Crystal record: Co4Ni3Pd (P-6m2)

This crystal was derived from CoNi (P-6m2; itself made from Co by substitution) by replacing 25% of the Ni by Pd in an ordered pattern.

Method
PBEsol: plane-wave DFT (VASP), gave the structure
PET-OMat-S: machine-learned potential, relaxed for itself

Computing times, on virtual CPUs of a shared AMD EPYC server
Method | k-points | One run
PBEsol (VASP) | 9×9×9 | not given
PET-OMat-S | n/a | under 1 s on 1 CPU
PBEsol+DMFT (w2dynamics) | 12×12×12 | 11 min on 16 CPUs
One run is the wall time to compute the 8-atom cell from scratch, at fixed geometry with those k-points, plus any analysis of its bands, orbitals and charges, which differs between methods. DMFT's k-points and times are for primitive cells, which can have fewer atoms, and one run covers its bands and all the iterations of its loop.

The anisotropy is the energy with the spins across an axis, as a mean over such directions, less that with them along it. Here that axis is the crystal's main axis of symmetry. It is the spin-orbit part alone, with no dipolar or shape energy, for a perfectly ordered crystal at 0 K, from the magnetic force theorem on a finer k-mesh than the one listed (in the first method, 16×15×15). In tests on 17 metals, PBEsol gave the measured sign for 16, but came within a factor of two for only 10. Bulk Co4Ni3Pd was computed with parallel spins. At its relaxed geometry under PBEsol, the lower of two antiparallel starts ends about 85 meV per magnetic atom higher, and no other order was tried.

Structure
data_Co4Ni3Pd
_symmetry_space_group_name_H-M 'P-6m2'
_symmetry_Int_Tables_number 187
_cell_length_a 4.997
_cell_length_b 4.997
_cell_length_c 4.058
_cell_angle_alpha 90
_cell_angle_beta 90
_cell_angle_gamma 120
loop_
_atom_site_label
_atom_site_fract_x
_atom_site_fract_y
_atom_site_fract_z
Co1 0.3203 0.1602 0.5
Co2 0.3333 0.6667 0.5
Pd1 0.6667 0.3333 0
Ni1 0.1669 0.3338 0

Stability
At 0 K, PET-OMat-S finds no imaginary vibration in a supercell of 64 atoms. In PBEsol it is unstable against its elements.

Properties
Property | Method and value
Formation energy (eV/atom) | PBEsol gives 0.043, PET-OMat-S gives 0.039
Spin moment per atom (μB) | PBEsol gives 1.12
Volume per atom (Å³) | PBEsol gives 10.97, PET-OMat-S gives 11.44
Magnetocrystalline anisotropy (positive for an easy axis), in meV/atom | PBEsol gives 0.076

It has no band gap in PBEsol, and the states at the Fermi level are mainly Co d and Ni d. With levels on about a quarter more k-points along each axis than its usual fine mesh, PBEsol gives a magnetocrystalline anisotropy (positive for an easy axis) of 0.098 meV/atom. Dynamical mean-field theory (PBEsol+DMFT in w2dynamics; U = 7.3 eV and J = 0.88 eV on Co d; U = 8.5 eV and J = 0.93 eV on Ni d; U = 5.1 eV and J = 0.7 eV on Pd d) describes the paramagnet at 600 K. Such results depend on U and J. The paramagnet is a metal whose quasiparticles are damped, so its mass enhancement is rough. It has a mass enhancement of 2.6 and unscreened d moments of up to 1.1 μB.